Ba4HfZr3O12 (Im-3m)

This crystal was built from BaTiO3 (Amm2) by replacing Ti by Zr, then replacing 25% of the Zr by Hf in an ordered pattern.

PBEsol: plane-wave DFT, gave the structure
HSE06: hybrid DFT, at the PBEsol geometry
SevenNet-l3i5: machine-learned potential, relaxed for itself

Computing times, on virtual CPUs of a shared Intel Xeon (Granite Rapids) server
Method | k-points | One run
PBEsol | 3×3×3 | 16 s on 1 CPU
HSE06 | 2×2×2 | 2.8 min on 1 CPU
SevenNet-l3i5 | n/a | 1.4 s on 1 CPU
One run is the wall time to compute the 20-atom cell from scratch, at fixed geometry with those k-points, plus any analysis of its bands, orbitals and charges, which differs between methods.

The crystal is cubic (Im-3m). Its primitive cell in POSCAR format:
Ba4HfZr3O12
1.0
4.1748 5.9041 0
-4.1748 0 -5.9041
-4.1748 0 5.9041
O Hf Zr Ba
12 1 3 4
Direct
0.7492 0.002 0.2472
0.75 0.502 0.748
0.2508 0.002 0.7488
0.25 0.502 0.248
0.2508 0.7528 0.998
0.25 0.252 0.498
0.75 0.752 0.498
0.7492 0.2512 0.998
0.5 0.2512 0.2472
0.5 0.7528 0.7488
0 0.252 0.748
0 0.752 0.248
0.5 0.002 0.998
0.5 0.502 0.498
0 0.002 0.498
0 0.502 0.998
0.5 0.002 0.498
0.5 0.502 0.998
0 0.002 0.998
0 0.502 0.498

Hf has 6 O at 2.08 Å; Zr has 6 O at 2.09 Å.

At 0 K, PBEsol finds no imaginary vibration at the zone centre.

Band gap (eV): PBEsol gives 3.26, HSE06 gives 4.83
Formation energy (eV/atom): PBEsol gives −3.392, SevenNet-l3i5 gives −3.269
Volume per atom (Å³): PBEsol gives 14.55, SevenNet-l3i5 gives 15.27
Bulk modulus (GPa): PBEsol gives 165, SevenNet-l3i5 gives 151
Harmonic-mean electron mass (m_e): PBEsol gives 0.483
Shear modulus (GPa): PBEsol gives 100, SevenNet-l3i5 gives 91

In PBEsol the valence edge is mainly O p; the conduction edge is mainly Zr d.